Relaxed structures: MgTe

One point defect at a time was put into MgTe: Te vacancy; Li interstitial; Cu interstitial. The perfect cell has 32 atoms. Its lattice was held, and the atoms relaxed.

A neutral Te vacancy in MgTe (F-43m), 32-atom cell, relaxed in LDA (VASP):
{"group": "I-43m", "cell": {"a": 12.765}, "sites": [["Mg", "8c", 0.1065, 0.1065, 0.1065], ["Mg", "24g", 0.1254, 0.3726, 0.3726], ["Te", "6b", 0, 0, 0.5], ["Te", "24g", 0.0017, 0.2442, 0.2442]]}

A neutral Li interstitial in MgTe (F-43m), 32-atom cell, relaxed in LDA (VASP):
{"group": "I-43m", "cell": {"a": 12.765}, "sites": [["Li", "2a", 0, 0, 0], ["Mg", "8c", 0.2493, 0.2493, 0.7507], ["Mg", "12d", 0, 0.25, 0.5], ["Mg", "12e", 0, 0, 0.2566], ["Te", "8c", 0.1236, 0.1236, 0.1236], ["Te", "24g", 0.1239, 0.3737, 0.3737]]}

A neutral Cu interstitial in MgTe (F-43m), 32-atom cell, spin-polarized, relaxed in LDA (VASP):
{"group": "I-43m", "cell": {"a": 12.765}, "sites": [["Cu", "2a", 0, 0, 0], ["Mg", "8c", 0.2482, 0.2482, 0.7518], ["Mg", "12d", 0, 0.25, 0.5], ["Mg", "12e", 0, 0, 0.2514], ["Te", "8c", 0.1242, 0.1242, 0.1242], ["Te", "24g", 0.1247, 0.3751, 0.3751]]}
